Crystal record: Li2Al2Te3Se (C2)

This crystal was modelled from CuAlSe2 (I-42d) by replacing Cu by Li, then replacing 75% of the Se by Te in an ordered pattern.

HSE06: hybrid DFT (our DFT code), gave the structure
r2SCAN: meta-GGA DFT (our DFT code), relaxed for itself
PET-OMAD-S: machine-learned potential, relaxed for itself

Computing times, on virtual CPUs of a shared AMD EPYC server
Method | k-points | One run
HSE06 (our DFT code) | 4×4×4 | 98 s on 2 CPUs
r2SCAN (our DFT code) | 6×6×6 | 2.2 min on 1 CPU
SCAN (GPAW) | 6×6×6 | not given
PET-OMAD-S | n/a | under 1 s on 1 CPU
One run is the wall time to compute the 8-atom cell from scratch, at fixed geometry with those k-points, plus any analysis of its bands, orbitals and charges, which differs between methods. Semilocal runs correct the energies, forces and stresses of HSE06 (our DFT code) for a coarse k-mesh, and a single run's time leaves them out.

Spin-orbit coupling is left out of the properties listed below, though the crystal holds Te.

The crystal is monoclinic (C2). Its primitive cell in POSCAR format:
Li2Al2Te3Se
1.0
-3.1475 3.0328 5.736
3.1475 -3.1644 5.8073
3.1475 3.1644 -5.8073
Al Li Te Se
2 2 3 1
Direct
0.236 0.7349 0.4781
0.514 0.4922 0.9989
0.7566 0.2569 0.5331
0.9934 0.0265 0.0003
0.6125 0.6195 0.4813
0.375 0.8489 0.9739
0.1375 0.1188 0.507
0.875 0.4024 0.0274

Li has 1 Se at 2.58 and 3 Te at 2.75 to 2.79 Å; Al has 1 Se at 2.42 and 3 Te at 2.61 to 2.62 Å.

Property | Method and value
Band gap (eV) | HSE06 gives 3.16, r2SCAN gives 2.81
Volume per atom (Å³) | HSE06 gives 28.14, r2SCAN gives 28.30, PET-OMAD-S gives 27.67
Bulk modulus (GPa) | PET-OMAD-S gives 31
Harmonic-mean electron mass (m_e) | r2SCAN gives 0.371
Harmonic-mean hole mass (m_e) | r2SCAN gives 0.52
Shear modulus (GPa) | PET-OMAD-S gives 13

In HSE06 the gap is direct.

At 0 K, HSE06 finds no imaginary vibration at the zone centre. Its HSE06 energy of mixing from LiAlSe2 and LiAlTe2 in the I-42d structure is +8 meV/atom.